Relaxed structures: In2Al2PAs3

One point defect at a time was put into In2Al2PAs3: P-on-Al antisite (next to 1 As and 3 P); As vacancy (next to 4 In). The perfect cell has 32 atoms. Its lattice was held, and the atoms relaxed.

In2Al2PAs3 (R3m), relaxed in PBEsol (Quantum ESPRESSO):
{"group": "R3m", "cell": {"a": 4.117, "c": 40.478}, "sites": [["Al", "3a", 0, 0, 0.1915], ["Al", "3a", 0, 0, 0.9334], ["As", "3a", 0, 0, 0.5059], ["As", "3a", 0, 0, 0.7495], ["As", "3a", 0, 0, 0.9938], ["In", "3a", 0, 0, 0.4408], ["In", "3a", 0, 0, 0.685], ["P", "3a", 0, 0, 0.2501]]}

A neutral P-on-Al antisite (next to 1 As and 3 P) in In2Al2PAs3 (R3m), 32-atom cell, relaxed in PBEsol (Quantum ESPRESSO):
{"group": "R3m", "cell": {"a": 8.235, "c": 40.478}, "sites": [["Al", "3a", 0, 0, 0.8075], ["Al", "9b", 0.0024, 0.5012, 0.0662], ["Al", "9b", 0.1675, 0.335, 0.1413], ["As", "3a", 0, 0, 0.0105], ["As", "3a", 0, 0, 0.2491], ["As", "3a", 0, 0, 0.4949], ["As", "9b", 0.0002, 0.5001, 0.4934], ["As", "9b", 0.0032, 0.5016, 0.0059], ["As", "9b", 0.1685, 0.337, 0.5845], ["In", "3a", 0, 0, 0.3134], ["In", "3a", 0, 0, 0.5606], ["In", "9b", 0.0016, 0.5008, 0.5585], ["In", "9b", 0.1672, 0.3344, 0.6495], ["P", "3a", 0, 0, 0.0696], ["P", "3a", 0, 0, 0.7489], ["P", "9b", 0.1718, 0.3437, 0.0826]]}

A neutral As vacancy (next to 4 In) in In2Al2PAs3 (R3m), 32-atom cell, relaxed in PBEsol (Quantum ESPRESSO):
{"group": "R3m", "cell": {"a": 8.235, "c": 40.478}, "sites": [["Al", "3a", 0, 0, 0.0663], ["Al", "3a", 0, 0, 0.8092], ["Al", "9b", 0.0045, 0.5022, 0.0654], ["Al", "9b", 0.1669, 0.3339, 0.1421], ["As", "3a", 0, 0, 0.0061], ["As", "3a", 0, 0, 0.4949], ["As", "9b", 0.0213, 0.5107, 0.0042], ["As", "9b", 0.1673, 0.3346, 0.5852], ["As", "9b", 0.1681, 0.3362, 0.8288], ["In", "3a", 0, 0, 0.3004], ["In", "3a", 0, 0, 0.5603], ["In", "9b", 0.0065, 0.5033, 0.317], ["In", "9b", 0.176, 0.352, 0.8951], ["P", "3a", 0, 0, 0.7489], ["P", "9b", 0.0001, 0.5, 0.75]]}
